Magnetic moments of TbMnHgIn3 (Cmcm)

The starting structure is that of SrNiIn4 (Cmcm), with Sr replaced by Tb, Ni replaced by Mn, and the In on one of its sites replaced by Hg.

Method
VASP relaxed the atoms and the lattice in PBE, with PBE PAW potentials (Mn_pv, In_d, Tb_3, Hg), a 520 eV cutoff, Gaussian smearing of 0.1 eV and 6×4×6 k-points along the computed cell's own vectors. The spins are collinear and spin–orbit coupling is left out, so no moment has an orbital part. An atom's moment is the part within a sphere round it, so the atoms' moments needn't add up to the cell's. In a test, such moments on V to Ni lay typically 0.2 to 0.4 μB from measured ordered moments. In a test, a search of spin orders like the one below ended with antiparallel spins for three in four known antiferromagnets, and with parallel ones for seven in eight ferromagnets.

Computing times, on virtual CPUs of a shared Intel Xeon server
Method | k-points | Work | Runs | Total CPU time
PBE (VASP) | 6×4×6 | 1 cell of 12 atoms, relaxed | 7 | 6.6 h
A total includes any relaxation, mostly from another method's geometry, and further runs for band edges, spin states, other properties or references, whose cells and meshes can differ.

The 4f electrons of Tb are frozen in the core, as in Tb³⁺, so no computed moment includes theirs. By Hund's rules the free ion has 9 μB, from spin and orbit together, and a crystal's field can lower that. The PBE formation energy is against the pure elements, each relaxed by the same method, and has no fitted corrections. In a test on known compounds, such values lay typically 0.05 eV per atom from measured enthalpies, and over 0.18 in one case of ten. It doesn't show whether the crystal is stable against other compounds.

Structure
The crystal is orthorhombic, Cmcm (No. 63), with a = 4.572 Å, b = 17.014 Å, c = 7.176 Å. These and the sites are of the conventional cell, and the computed one has 12 atoms.

Element | Site | Position | Spin moment in PBE, without the 4f electrons of Tb (μB)
Mn | 4c | 0, 0.2225, 3/4 | 3.25
In | 8f | 0, 0.3208, 0.0437 | −0.05
In | 4c | 0, 0.0636, 3/4 | −0.03
Tb | 4c | 0, 0.1266, 1/4 | −0.11
Hg | 4b | 0, 1/2, 0 | 0.00

Results
Property | Method and value
Net spin moment of the 12-atom cell, without the 4f electrons of Tb | PBE gives 6.20 μB
Formation energy | PBE gives −0.143 eV/atom
Volume | PBE gives 23.26 Å³ per atom

In PBE the state given has parallel spins, and no gap or one of under 0.1 eV. Its spins started with sizes of 4 μB on Mn. The crystal was first relaxed from a start with parallel spins, and two other patterns of signs were then tried at that geometry. The first state is the one given. The nearest other had antiparallel spins that cancel, and lay 27 meV per atom of Mn above it. An order that wasn't tried may lie lower. The relaxation kept the symmetry of the atoms and their starting spins. Any distortions of under 0.02 Å were then averaged out.